Computed properties of CaYAgGa (F-43m)

This crystal was built from CaYAgIn (F-43m) by replacing In by Ga.

Structure relaxed by r2SCAN in our DFT code. Relaxed separately: PBEsol (our DFT code).

Computing times, on virtual CPUs of a shared AMD EPYC server
Method | k-points | One run
r2SCAN (our DFT code) | 9×9×9 | 30 s on 1 CPU
PBEsol (our DFT code) | 9×9×9 | 19 s on 1 CPU
OFR2 (VASP) | 9×9×9 | not given
r2SCAN+rVV10 (our DFT code) | 9×9×9 | 14 s on 1 CPU
HSE06 (our DFT code) | 7×7×7 | 24 s on 4 CPUs
M06-SX (VASP) | 8×8×8 | not given
One run is the wall time to compute the 4-atom cell from scratch, at fixed geometry with those k-points, plus any analysis of its bands, orbitals and charges, which differs between methods. M06-SX (VASP) takes its exact exchange from every second k-point along each axis.

The plasma energy is the unscreened one, from the bands' slopes on the Fermi surface, which was sampled on a fine grid of its own, and not on the k-mesh. It is not the plasmon's energy, which is shifted by transitions between bands. Among metals that have been measured, Drude fits to optical data mostly come within 10% of such values for simple and noble metals. They are up to about 40% lower for transition metals and their compounds, and lower still for strongly correlated ones. The resistivity is only the part that phonons cause in a perfect, ordered crystal, by the Boltzmann equation with harmonic phonons and no thermal expansion. In tests, half of 74 compounds measured 1.1 to 2 times r2SCAN's value, or 1.2 to 2.1 times PBEsol's, in part from their defects. A quarter measured more, carbides often several times as much, and a few about a third less than was computed.

data_CaYAgGa
_symmetry_space_group_name_H-M 'F-43m'
_symmetry_Int_Tables_number 216
_cell_length_a 7.244
_cell_length_b 7.244
_cell_length_c 7.244
_cell_angle_alpha 90
_cell_angle_beta 90
_cell_angle_gamma 90
loop_
_atom_site_label
_atom_site_fract_x
_atom_site_fract_y
_atom_site_fract_z
Ca1 0 0 0
Y1 0 0 0.5
Ag1 0.25 0.25 0.25
Ga1 0.25 0.25 0.75

At 0 K, r2SCAN finds no imaginary vibration in a supercell of 32 atoms.

Method | Formation energy (eV/atom) | Volume per atom (Å³) | Resistivity from phonons at 300 K (mean over directions), in μΩ cm | Drude plasma energy (mean over directions), in eV
r2SCAN | −0.469 | 23.75 | 32.0 | 4.58
PBEsol | −0.441 | 22.99 | 31.6 | 4.59

It has no band gap in r2SCAN, and the states at the Fermi level are mainly Ga p and Y d. It has none in HSE06 or M06-SX either.